Relaxed structures: WMoSe4

One point defect at a time was put into WMoSe4: W vacancy; Mo-on-W antisite; Mo interstitial. The perfect cell has 24 atoms. Its lattice was held, and the atoms relaxed.

WMoSe4 (Pmmn), relaxed in rev-vdW-DF2 (VASP):
{"group": "Pmmn", "origin": 2, "cell": {"a": 3.303, "b": 13.052, "c": 5.722}, "sites": [["Mo", "2b", 0.25, 0.75, 0.4177], ["Se", "4e", 0.25, 0.1211, 0.4168], ["Se", "4e", 0.25, 0.6212, 0.0837], ["W", "2a", 0.25, 0.25, 0.0843]]}

A neutral W vacancy in WMoSe4 (Pmmn), 24-atom cell, spin-polarized, relaxed in rev-vdW-DF2 (VASP):
{"group": "Amm2", "cell": {"a": 13.052, "b": 6.607, "c": 11.444}, "sites": [["Mo", "2a", 0, 0, 0.0414], ["Mo", "2a", 0, 0, 0.5415], ["Mo", "4e", 0.5, 0.2491, 0.4589], ["Se", "4c", 0.1287, 0, 0.7085], ["Se", "4c", 0.1289, 0, 0.2084], ["Se", "4c", 0.3714, 0, 0.0403], ["Se", "4c", 0.374, 0, 0.5463], ["Se", "8f", 0.129, 0.2499, 0.4586], ["Se", "8f", 0.374, 0.247, 0.7896], ["W", "2b", 0.5, 0, 0.2068], ["W", "4d", 0, 0.2499, 0.2924]]}

A neutral Mo-on-W antisite in WMoSe4 (Pmmn), 24-atom cell, relaxed in rev-vdW-DF2 (VASP):
{"group": "Amm2", "cell": {"a": 13.052, "b": 6.607, "c": 11.444}, "sites": [["Mo", "2a", 0, 0, 0.0412], ["Mo", "2a", 0, 0, 0.5412], ["Mo", "2b", 0.5, 0, 0.7079], ["Mo", "4e", 0.5, 0.2493, 0.4586], ["Se", "4c", 0.1288, 0, 0.7082], ["Se", "4c", 0.1288, 0, 0.2082], ["Se", "4c", 0.3713, 0, 0.5417], ["Se", "4c", 0.3714, 0, 0.0416], ["Se", "8f", 0.1289, 0.25, 0.4584], ["Se", "8f", 0.3714, 0.2499, 0.7917], ["W", "2b", 0.5, 0, 0.2083], ["W", "4d", 0, 0.25, 0.7922]]}

A neutral Mo interstitial in WMoSe4 (Pmmn), 24-atom cell, relaxed in rev-vdW-DF2 (VASP):
{"group": "C2/m", "cell": {"a": 11.444, "b": 6.607, "c": 13.052, "beta": 90.0}, "sites": [["Mo", "2c", 0, 0, 0.5], ["Mo", "8j", 0.2454, 0.2623, 0.7493], ["Se", "4i", 0.166, 0, 0.8755], ["Se", "4i", 0.1671, 0.5, 0.6142], ["Se", "4i", 0.1674, 0.5, 0.8842], ["Se", "4i", 0.1734, 0, 0.6182], ["Se", "8j", 0.0826, 0.2486, 0.125], ["Se", "8j", 0.086, 0.2586, 0.38], ["W", "4i", 0.0012, 0, 0.7458], ["W", "4i", 0.0095, 0.5, 0.7495]]}
